Relaxed structures: SnSi3Ge4

In SnSi3Ge4, one Si atom in 12 (site 2 of 2) was replaced by B or Al. All runs used one cell of 32 atoms, in which the atoms and the lattice relaxed.

SnSi3Ge4 (Pmm2), relaxed in LDA (CP2K):
{"group": "Pmm2", "cell": {"a": 3.962, "b": 7.932, "c": 5.612}, "sites": [["Ge", "1a", 0, 0, 0.2161], ["Ge", "1b", 0, 0.5, 0.2601], ["Ge", "2h", 0.5, 0.2661, 0.7612], ["Si", "1d", 0.5, 0.5, 0.5016], ["Si", "2g", 0, 0.259, 0.0002], ["Sn", "1c", 0.5, 0, 0.4995]]}

B substituting for Si (site 2 of 2) in SnSi3Ge4 (Pmm2), 1 in 12, relaxed in PBEsol (GPAW):
{"group": "Fmm2", "cell": {"a": 15.876, "b": 15.947, "c": 11.295}, "sites": [["B", "4a", 0, 0, 0.6246], ["Ge", "8c", 0, 0.1036, 0.5085], ["Ge", "8c", 0, 0.1176, 0.9937], ["Ge", "8d", 0.1114, 0, 0.7309], ["Ge", "8d", 0.1268, 0, 0.2455], ["Ge", "16e", 0.1234, 0.2489, 0.2703], ["Ge", "16e", 0.2489, 0.1156, 0.9923], ["Si", "4a", 0, 0, 0.1253], ["Si", "8d", 0.246, 0, 0.6261], ["Si", "16e", 0.1223, 0.1186, 0.3796], ["Si", "16e", 0.1235, 0.1177, 0.8698], ["Sn", "8b", 0.25, 0.25, 0.1248], ["Sn", "8c", 0, 0.2466, 0.6217]]}

B substituting for Si (site 2 of 2) in SnSi3Ge4 (Pmm2), 1 in 12, relaxed in LDA (CP2K):
{"group": "Fmm2", "cell": {"a": 15.666, "b": 15.735, "c": 11.136}, "sites": [["B", "4a", 0, 0, 0.6243], ["Ge", "8c", 0, 0.1041, 0.5085], ["Ge", "8c", 0, 0.1179, 0.994], ["Ge", "8d", 0.1116, 0, 0.7312], ["Ge", "8d", 0.1267, 0, 0.2455], ["Ge", "16e", 0.1235, 0.2489, 0.2695], ["Ge", "16e", 0.2489, 0.1158, 0.9926], ["Si", "4a", 0, 0, 0.125], ["Si", "8d", 0.246, 0, 0.6259], ["Si", "16e", 0.1223, 0.1188, 0.3794], ["Si", "16e", 0.1235, 0.1179, 0.87], ["Sn", "8b", 0.25, 0.25, 0.1249], ["Sn", "8c", 0, 0.2466, 0.6221]]}

Al substituting for Si (site 2 of 2) in SnSi3Ge4 (Pmm2), 1 in 12, relaxed in PBEsol (GPAW):
{"group": "Fmm2", "cell": {"a": 16.08, "b": 16.088, "c": 11.442}, "sites": [["Al", "4a", 0, 0, 0.6277], ["Ge", "8c", 0, 0.1161, 0.9938], ["Ge", "8c", 0, 0.1171, 0.4909], ["Ge", "8d", 0.1244, 0, 0.2445], ["Ge", "8d", 0.1277, 0, 0.747], ["Ge", "16e", 0.125, 0.2488, 0.7671], ["Ge", "16e", 0.2489, 0.1169, 0.4953], ["Si", "4a", 0, 0, 0.125], ["Si", "8d", 0.2493, 0, 0.126], ["Si", "16e", 0.1246, 0.1214, 0.3735], ["Si", "16e", 0.1264, 0.1196, 0.8763], ["Sn", "8b", 0.25, 0.25, 0.1247], ["Sn", "8c", 0, 0.2495, 0.6226]]}

Al substituting for Si (site 2 of 2) in SnSi3Ge4 (Pmm2), 1 in 12, relaxed in LDA (CP2K):
{"group": "Fmm2", "cell": {"a": 15.864, "b": 15.871, "c": 11.28}, "sites": [["Al", "4a", 0, 0, 0.6273], ["Ge", "8c", 0, 0.1164, 0.9941], ["Ge", "8c", 0, 0.1173, 0.4913], ["Ge", "8d", 0.1244, 0, 0.2446], ["Ge", "8d", 0.1274, 0, 0.7469], ["Ge", "16e", 0.1251, 0.2489, 0.7664], ["Ge", "16e", 0.249, 0.1171, 0.4955], ["Si", "4a", 0, 0, 0.1248], ["Si", "8d", 0.2494, 0, 0.126], ["Si", "16e", 0.1246, 0.1216, 0.3736], ["Si", "16e", 0.1264, 0.1198, 0.8761], ["Sn", "8b", 0.25, 0.25, 0.1247], ["Sn", "8c", 0, 0.2496, 0.623]]}
